Relaxed structures: Zr6NbN7

Biaxial strain was applied to Zr6NbN7 in the (0001) plane. Positive strain is tensile. Indices refer to the conventional cell of the ordered crystal (R-3m). On the cubic axes of the simpler crystal in which Zr and Nb aren't told apart, (0001) is of the type {111}. The atoms and the rest of the lattice relaxed, so that the only stress is the imposed one.

Zr6NbN7 (R-3m), -0.5% biaxial strain in the (0001) plane, relaxed in PBEsol (Quantum ESPRESSO):
{"group": "R-3m", "cell": {"a": 3.186, "c": 55.034}, "sites": [["N", "3b", 0, 0, 0.5], ["N", "6c", 0, 0, 0.0701], ["N", "6c", 0, 0, 0.2148], ["N", "6c", 0, 0, 0.3559], ["Nb", "3a", 0, 0, 0], ["Zr", "6c", 0, 0, 0.1425], ["Zr", "6c", 0, 0, 0.2871], ["Zr", "6c", 0, 0, 0.4278]]}

Zr6NbN7 (R-3m), -1% biaxial strain in the (0001) plane, relaxed in PBEsol (Quantum ESPRESSO):
{"group": "R-3m", "cell": {"a": 3.17, "c": 55.284}, "sites": [["N", "3b", 0, 0, 0.5], ["N", "6c", 0, 0, 0.0701], ["N", "6c", 0, 0, 0.2148], ["N", "6c", 0, 0, 0.3559], ["Nb", "3a", 0, 0, 0], ["Zr", "6c", 0, 0, 0.1425], ["Zr", "6c", 0, 0, 0.2871], ["Zr", "6c", 0, 0, 0.4278]]}

Zr6NbN7 (R-3m), -1.5% biaxial strain in the (0001) plane, relaxed in PBEsol (Quantum ESPRESSO):
{"group": "R-3m", "cell": {"a": 3.154, "c": 55.533}, "sites": [["N", "3b", 0, 0, 0.5], ["N", "6c", 0, 0, 0.0701], ["N", "6c", 0, 0, 0.2148], ["N", "6c", 0, 0, 0.3559], ["Nb", "3a", 0, 0, 0], ["Zr", "6c", 0, 0, 0.1426], ["Zr", "6c", 0, 0, 0.2871], ["Zr", "6c", 0, 0, 0.4278]]}

Zr6NbN7 (R-3m), -1.5% biaxial strain in the (0001) plane, other dimensions held, relaxed in PBEsol (Quantum ESPRESSO):
{"group": "R-3m", "cell": {"a": 3.154, "c": 54.783}, "sites": [["N", "3b", 0, 0, 0.5], ["N", "6c", 0, 0, 0.0701], ["N", "6c", 0, 0, 0.2148], ["N", "6c", 0, 0, 0.3559], ["Nb", "3a", 0, 0, 0], ["Zr", "6c", 0, 0, 0.1425], ["Zr", "6c", 0, 0, 0.2871], ["Zr", "6c", 0, 0, 0.4278]]}
